Relaxed structures: Ag2ZnSnS2Te2

One point defect at a time was put into Ag2ZnSnS2Te2: Ag-on-Te antisite; Ne interstitial. The perfect cell has 32 atoms. Its lattice was held, and the atoms relaxed.

Ag2ZnSnS2Te2 (Fmm2), relaxed in r2SCAN+rVV10:
{"group": "Fmm2", "cell": {"a": 8.035, "b": 8.58, "c": 12.427}, "sites": [["Ag", "8b", 0.25, 0.25, 0.4981], ["S", "8d", 0.2492, 0, 0.8931], ["Sn", "4a", 0, 0, 0.2761], ["Te", "8c", 0, 0.2349, 0.6532], ["Zn", "4a", 0, 0, 0.7905]]}

A neutral Ag-on-Te antisite in Ag2ZnSnS2Te2 (Fmm2), 32-atom cell, relaxed in r2SCAN:
32
Lattice="0 -8.6195 0 -8.0912 -4.3097 6.2552 -8.0912 4.3097 -6.2552" pbc="T T T"
Te -8.529 -2.031 -4.362
Te -8.054 2.036 -4.352
Sn -4.046 -0.045 -2.886
Sn -8.134 -4.312 -2.792
Sn -12.137 -0.139 -2.841
Zn -4.046 -4.314 -2.675
Zn -8.163 0.021 -2.633
Zn -12.137 -4.62 -2.337
S -6.042 -4.281 -1.372
S -2.049 -4.281 -1.372
S -6.067 -0.083 -1.447
S -2.024 -0.083 -1.447
S -14.185 0.168 -1.316
S -10.088 0.168 -1.316
S -14.158 -4.271 -1.248
S -10.116 -4.271 -1.248
Ag -5.695 -6.514 -0.226
Ag -2.396 -6.514 -0.226
Ag -14.151 -1.998 -0.084
Ag -10.122 -1.998 -0.084
Ag -6.074 -2.153 0.034
Ag -2.017 -2.153 0.034
Ag -14.424 -6.404 0.208
Ag -9.85 -6.404 0.208
Te -12.137 -6.618 1.813
Te -7.653 -6.34 1.893
Te -8.129 -2.273 1.904
Te -12.137 -2.044 1.88
Te -4.046 -1.941 1.941
Ag -4.046 -6.831 2.004
Sn -8.049 -8.621 3.463
Zn -8.019 -4.289 3.622

A neutral Ag-on-Te antisite in Ag2ZnSnS2Te2 (Fmm2), 32-atom cell, relaxed in PBEsol:
32
Lattice="0 -8.545 0 -8.0355 -4.2725 6.1504 -8.0355 4.2725 -6.1504" pbc="T T T"
Te -8.486 -1.982 -4.36
Te -8.003 2.018 -4.293
Sn -12.053 -0.204 -2.785
Sn -4.018 -0.057 -2.828
Sn -8.073 -4.229 -2.744
Zn -4.018 -4.267 -2.608
Zn -8.105 -0.004 -2.592
Zn -12.053 -4.528 -2.315
S -6.045 -0.077 -1.39
S -1.99 -0.077 -1.39
S -5.981 -4.234 -1.304
S -2.055 -4.234 -1.304
S -14.106 0.147 -1.259
S -10 0.147 -1.259
S -14.05 -4.235 -1.191
S -10.056 -4.235 -1.191
Ag -5.581 -6.444 -0.256
Ag -2.455 -6.444 -0.256
Ag -14.065 -2.001 -0.072
Ag -10.042 -2.001 -0.072
Ag -6.027 -2.12 0.038
Ag -2.008 -2.12 0.038
Ag -14.311 -6.349 0.185
Ag -9.795 -6.349 0.185
Te -12.053 -6.582 1.747
Te -7.585 -6.255 1.791
Te -12.053 -2.008 1.825
Te -8.068 -2.254 1.857
Te -4.018 -1.945 1.898
Ag -4.018 -6.84 1.969
Sn -7.998 -8.502 3.406
Zn -7.966 -4.277 3.558

A neutral Ag-on-Te antisite in Ag2ZnSnS2Te2 (Fmm2), 32-atom cell, relaxed in r2SCAN+rVV10:
32
Lattice="0 -8.5802 0 -8.0353 -4.2901 6.2136 -8.0353 4.2901 -6.2136" pbc="T T T"
Te -8.521 -2.027 -4.34
Te -7.987 2.023 -4.331
Sn -4.018 -0.057 -2.882
Sn -8.078 -4.293 -2.776
Sn -12.053 -0.135 -2.841
Zn -4.018 -4.3 -2.652
Zn -8.108 0.011 -2.621
Zn -12.053 -4.617 -2.279
S -6.001 -4.263 -1.352
S -2.034 -4.263 -1.352
S -6.03 -0.086 -1.441
S -2.005 -0.086 -1.441
S -14.083 0.195 -1.309
S -10.023 0.195 -1.309
S -14.068 -4.25 -1.213
S -10.038 -4.25 -1.213
Ag -5.565 -6.487 -0.238
Ag -2.47 -6.487 -0.238
Ag -14.049 -1.967 -0.109
Ag -10.057 -1.967 -0.109
Ag -6.039 -2.14 0.029
Ag -1.997 -2.14 0.029
Ag -14.356 -6.368 0.23
Ag -9.75 -6.368 0.23
Te -12.053 -6.608 1.784
Te -7.549 -6.317 1.874
Te -8.084 -2.267 1.883
Te -12.053 -2.033 1.857
Te -4.018 -1.901 1.923
Ag -4.018 -6.845 2.033
Sn -7.992 -8.583 3.438
Zn -7.962 -4.279 3.593

A neutral Ne interstitial in Ag2ZnSnS2Te2 (Fmm2), 32-atom cell, relaxed in r2SCAN:
{"group": "Imm2", "cell": {"a": 8.619, "b": 16.182, "c": 12.51}, "sites": [["Ag", "8e", 0.2469, 0.1267, 0.5046], ["Ag", "8e", 0.248, 0.3738, 0.5069], ["Ne", "2a", 0, 0, 0.9817], ["S", "4d", 0, 0.1256, 0.6115], ["S", "4d", 0, 0.1286, 0.1193], ["S", "4d", 0, 0.3739, 0.1061], ["S", "4d", 0, 0.375, 0.6136], ["Sn", "2a", 0, 0, 0.7273], ["Sn", "2b", 0, 0.5, 0.7292], ["Sn", "4d", 0, 0.2542, 0.2302], ["Te", "4c", 0.2258, 0.5, 0.343], ["Te", "4c", 0.2372, 0, 0.3533], ["Te", "8e", 0.2346, 0.2484, 0.8514], ["Zn", "2a", 0, 0, 0.22], ["Zn", "2b", 0, 0.5, 0.2025], ["Zn", "4d", 0, 0.2495, 0.7143]]}

A neutral Ne interstitial in Ag2ZnSnS2Te2 (Fmm2), 32-atom cell, relaxed in PBEsol:
{"group": "Imm2", "cell": {"a": 8.545, "b": 16.071, "c": 12.301}, "sites": [["Ag", "8e", 0.2468, 0.1267, 0.505], ["Ag", "8e", 0.2475, 0.3741, 0.508], ["Ne", "2a", 0, 0, 0.9782], ["S", "4d", 0, 0.1266, 0.6089], ["S", "4d", 0, 0.1279, 0.1165], ["S", "4d", 0, 0.374, 0.6115], ["S", "4d", 0, 0.3749, 0.1029], ["Sn", "2a", 0, 0, 0.7281], ["Sn", "2b", 0, 0.5, 0.7298], ["Sn", "4d", 0, 0.2545, 0.2304], ["Te", "4c", 0.2215, 0.5, 0.3463], ["Te", "4c", 0.2345, 0, 0.3557], ["Te", "8e", 0.2322, 0.2482, 0.854], ["Zn", "2a", 0, 0, 0.2184], ["Zn", "2b", 0, 0.5, 0.2009], ["Zn", "4d", 0, 0.2494, 0.7135]]}

A neutral Ne interstitial in Ag2ZnSnS2Te2 (Fmm2), 32-atom cell, relaxed in r2SCAN+rVV10:
{"group": "Imm2", "cell": {"a": 8.58, "b": 16.071, "c": 12.427}, "sites": [["Ag", "8e", 0.2465, 0.1269, 0.505], ["Ag", "8e", 0.2487, 0.3743, 0.5076], ["Ne", "2a", 0, 0, 0.9807], ["S", "4d", 0, 0.1257, 0.6111], ["S", "4d", 0, 0.1286, 0.1191], ["S", "4d", 0, 0.3738, 0.105], ["S", "4d", 0, 0.375, 0.6128], ["Sn", "2a", 0, 0, 0.7281], ["Sn", "2b", 0, 0.5, 0.7298], ["Sn", "4d", 0, 0.2545, 0.2311], ["Te", "4c", 0.2242, 0.5, 0.3432], ["Te", "4c", 0.2363, 0, 0.3537], ["Te", "8e", 0.2334, 0.2482, 0.8517], ["Zn", "2a", 0, 0, 0.2193], ["Zn", "2b", 0, 0.5, 0.2009], ["Zn", "4d", 0, 0.2497, 0.7134]]}
